Trigonal Pd2AuTe6 from first principles

This crystal was modelled from Pd2AuTe6 (P-31m) by rearranging the Pd and Au atoms into a pattern of space group P-31c.

How was it computed?
The geometry is from r2SCAN (our DFT code, 500 eV cutoff) under symmetry constraints. Single-point runs followed with the hybrid HSE06 (our DFT code). Values from PBEsol (VASP) follow a separate relaxation.

Computing times, on virtual CPUs of a shared AMD EPYC server
Method | k-points | One run
r2SCAN (our DFT code) | 5×5×3 | 74 s on 2 CPUs
r2SCAN (VASP) | 5×5×3 | not given
PBEsol (VASP) | 5×5×3 | not given
r2SCAN+SOC (our DFT code) | 5×5×3 | 86 s on 6 CPUs
OFR2 (VASP) | 5×5×3 | not given
HSE06 (our DFT code) | 5×5×3 | 2.9 min on 12 CPUs
HISS (our DFT code) | 5×5×3 | 1.9 min on 12 CPUs
One run is the wall time to compute the 18-atom cell from scratch, at fixed geometry with those k-points, plus any analysis of its bands, orbitals and charges, which differs between methods.

HSE06 tends to make a metal's bands too wide and its moments too large, so a GGA is often nearer to measurement. The density of states is a broadened average over interpolated bands, and can be 20% or more from the value at the Fermi level itself.

Where are the atoms?
The crystal is trigonal (P-31c). Its primitive cell in fractional coordinates:
a, b, c = 7.125, 7.125, 10.374 Å; α, β, γ = 90°, 90°, 120°
Pd 0.3333 0.6667 0
Pd 0.3333 0.6667 0.5
Pd 0.6667 0.3333 0
Pd 0 0 0.5
Au 0.6667 0.3333 0.5
Au 0 0 0
Te 0.3439 0.9992 0.1358
Te 0.3228 0.9887 0.6358
Te 0.6659 0.9887 0.3642
Te 0.6554 0.9992 0.8642
Te 0.0008 0.3446 0.1358
Te 0.0113 0.3341 0.6358
Te 0.0113 0.6772 0.3642
Te 0.0008 0.6561 0.8642
Te 0.6554 0.6561 0.1358
Te 0.6659 0.6772 0.6358
Te 0.3228 0.3341 0.3642
Te 0.3439 0.3446 0.8642

What does the calculation predict?
Property | r2SCAN | HSE06 | PBEsol
Formation energy (eV/atom) | −0.237 | n/a | −0.278
Volume per atom (Å³) | 25.34 | n/a | 24.32
Density of states within 0.4 eV of E_F (states/eV per atom) | 0.50 | 0.44 | 0.50

It has no band gap in r2SCAN. It has none in HSE06 or HISS either.

What is known of its stability?
At 0 K, the machine-learned potential SevenNet-l3i5 finds no imaginary vibration in a supercell of 72 atoms. In r2SCAN another ordering, of space group P-31m, lies 3 meV/atom lower.